Relaxed structures: InGa5Al2N8

Biaxial strain was applied to InGa5Al2N8 in the (001) plane. Positive strain is tensile. The atoms and the rest of the lattice relaxed, so that the only stress is the imposed one.

InGa5Al2N8 (I-4m2), -0.5% biaxial strain in the (001) plane, relaxed in PBEsol (VASP):
{"group": "I-4m2", "cell": {"a": 6.374, "c": 9.111}, "sites": [["Al", "4e", 0, 0, 0.2508], ["Ga", "2d", 0, 0.5, 0.75], ["Ga", "8g", 0.2494, 0.2494, 0.5], ["In", "2c", 0, 0.5, 0.25], ["N", "8i", 0, 0.2304, 0.3797], ["N", "8i", 0, 0.2447, 0.8726]]}

InGa5Al2N8 (I-4m2), +0.5% biaxial strain in the (001) plane, relaxed in PBEsol (VASP):
{"group": "I-4m2", "cell": {"a": 6.438, "c": 9.01}, "sites": [["Al", "4e", 0, 0, 0.2505], ["Ga", "2d", 0, 0.5, 0.75], ["Ga", "8g", 0.2491, 0.2491, 0.5], ["In", "2c", 0, 0.5, 0.25], ["N", "8i", 0, 0.2304, 0.3795], ["N", "8i", 0, 0.245, 0.8727]]}

InGa5Al2N8 (I-4m2), +1% biaxial strain in the (001) plane, relaxed in PBEsol (VASP):
{"group": "I-4m2", "cell": {"a": 6.47, "c": 8.958}, "sites": [["Al", "4e", 0, 0, 0.2504], ["Ga", "2d", 0, 0.5, 0.75], ["Ga", "8g", 0.249, 0.249, 0.5], ["In", "2c", 0, 0.5, 0.25], ["N", "8i", 0, 0.2304, 0.3794], ["N", "8i", 0, 0.2451, 0.8728]]}

InGa5Al2N8 (I-4m2), +1% biaxial strain in the (001) plane, other dimensions held, relaxed in PBEsol (VASP):
{"group": "I-4m2", "cell": {"a": 6.47, "c": 9.061}, "sites": [["Al", "4e", 0, 0, 0.2507], ["Ga", "2d", 0, 0.5, 0.75], ["Ga", "8g", 0.249, 0.249, 0.5], ["In", "2c", 0, 0.5, 0.25], ["N", "8i", 0, 0.2305, 0.3794], ["N", "8i", 0, 0.245, 0.8727]]}
